Relaxed structures: SiGe

Shear strain was applied to SiGe between [001] and [010]. The strain is the decrease of the right angle between them, in hundredths of a radian. Indices refer to the conventional cell of the ordered crystal (Cm). On the cubic axes of the simpler crystal in which Si and Ge aren't told apart, [001] is of the type <110> and [010] is of the type <110>. Only the atoms relaxed in the strained cells.

SiGe (Cm), +0.75% shear strain between [001] and [010], relaxed in PBEsol (GPAW):
12
Lattice="0.0148 3.9382 0 7.8622 0.0295 0.0005 -1.9732 -1.9765 -8.3139" pbc="T T T"
Si 3.933 0.015 -8.268
Si 1.983 0.008 -6.942
Si 5.878 0.022 -6.935
Ge 1.976 1.977 -5.555
Ge 5.9 1.991 -5.548
Si 0.009 1.969 -4.169
Si 3.936 1.984 -4.16
Ge 0.017 0 -2.788
Ge 3.915 0.015 -2.78
Si 1.963 0.007 -1.391
Ge 5.899 0.022 -1.338
Ge 1.971 1.976 -0.007

SiGe (Cm), +1.5% shear strain between [001] and [010], relaxed in PBEsol (GPAW):
12
Lattice="0.0295 3.9382 0 7.8622 0.059 0.0005 -1.9806 -1.9838 -8.3139" pbc="T T T"
Si 3.933 0.03 -8.268
Si 1.983 0.015 -6.942
Si 5.878 0.044 -6.935
Ge 1.984 1.984 -5.555
Ge 5.908 2.013 -5.547
Si 0.017 1.969 -4.169
Si 3.944 1.998 -4.16
Ge 0.017 0 -2.788
Ge 3.915 0.029 -2.78
Si 1.963 0.015 -1.391
Ge 5.899 0.044 -1.338
Ge 1.978 1.984 -0.006

SiGe (Cm), +2.25% shear strain between [001] and [010], relaxed in PBEsol (GPAW):
12
Lattice="0.0443 3.9382 0 7.8622 0.0885 0.0005 -1.988 -1.9912 -8.3139" pbc="T T T"
Si 3.933 0.045 -8.268
Si 1.983 0.023 -6.942
Si 5.878 0.066 -6.935
Ge 1.991 1.992 -5.555
Ge 5.915 2.035 -5.547
Si 0.024 1.97 -4.169
Si 3.951 2.013 -4.16
Ge 0.017 0 -2.788
Ge 3.915 0.044 -2.78
Si 1.963 0.022 -1.391
Ge 5.899 0.067 -1.338
Ge 1.985 1.991 -0.006
